Relaxed structures: CrN

Shear strain was applied to CrN between [100] and [001]. The strain is the decrease of the right angle between them, in hundredths of a radian. Only the atoms relaxed in the strained cells.

CrN (I4/mmm), +1.2% shear strain between [100] and [001], spin-polarized, relaxed in PBEsol (Quantum ESPRESSO):
{"group": "C2/m", "cell": {"a": 4.953, "b": 2.883, "c": 2.883, "beta": 124.91}, "sites": [["Cr", "2a", 0, 0, 0], ["N", "2d", 0, 0.5, 0.5]]}

CrN (I4/mmm), +2.4% shear strain between [100] and [001], spin-polarized, relaxed in PBEsol (Quantum ESPRESSO):
{"group": "C2/m", "cell": {"a": 4.925, "b": 2.883, "c": 2.884, "beta": 124.45}, "sites": [["Cr", "2a", 0, 0, 0], ["N", "2d", 0, 0.5, 0.5]]}

CrN (I4/mmm), +3.6% shear strain between [100] and [001], spin-polarized, relaxed in PBEsol (Quantum ESPRESSO):
{"group": "C2/m", "cell": {"a": 4.897, "b": 2.883, "c": 2.884, "beta": 123.99}, "sites": [["Cr", "2a", 0, 0, 0], ["N", "2d", 0, 0.5, 0.5]]}
